Relaxed structures: CdS

Hydrostatic pressure was applied to CdS. The atoms and the lattice relaxed at each pressure.

CdS (P63mc), at 3 GPa, relaxed in PBEsol:
{"group": "P6_3mc", "cell": {"a": 4.059, "c": 52.998}, "sites": [["Cd", "2a", 0, 0, 0.125], ["Cd", "2a", 0, 0, 0.3125], ["Cd", "2a", 0, 0, 0.5], ["Cd", "2b", "1/3", "2/3", 0.0625], ["Cd", "2b", "1/3", "2/3", 0.25], ["Cd", "2b", "1/3", "2/3", 0.4375], ["Cd", "2b", "1/3", "2/3", 0.6875], ["Cd", "2b", "1/3", "2/3", 0.875], ["S", "2a", 0, 0, 0.0469], ["S", "2a", 0, 0, 0.1719], ["S", "2a", 0, 0, 0.3594], ["S", "2b", "1/3", "2/3", 0.1094], ["S", "2b", "1/3", "2/3", 0.2969], ["S", "2b", "1/3", "2/3", 0.4844], ["S", "2b", "1/3", "2/3", 0.7344], ["S", "2b", "1/3", "2/3", 0.9219]]}

CdS (P63mc), at 6 GPa, relaxed in PBEsol:
{"group": "P6_3mc", "cell": {"a": 4.01, "c": 52.348}, "sites": [["Cd", "2a", 0, 0, 0.125], ["Cd", "2a", 0, 0, 0.3125], ["Cd", "2a", 0, 0, 0.5], ["Cd", "2b", "1/3", "2/3", 0.0625], ["Cd", "2b", "1/3", "2/3", 0.25], ["Cd", "2b", "1/3", "2/3", 0.4375], ["Cd", "2b", "1/3", "2/3", 0.6875], ["Cd", "2b", "1/3", "2/3", 0.875], ["S", "2a", 0, 0, 0.0469], ["S", "2a", 0, 0, 0.1719], ["S", "2a", 0, 0, 0.3594], ["S", "2b", "1/3", "2/3", 0.1094], ["S", "2b", "1/3", "2/3", 0.2969], ["S", "2b", "1/3", "2/3", 0.4844], ["S", "2b", "1/3", "2/3", 0.7344], ["S", "2b", "1/3", "2/3", 0.9219]]}
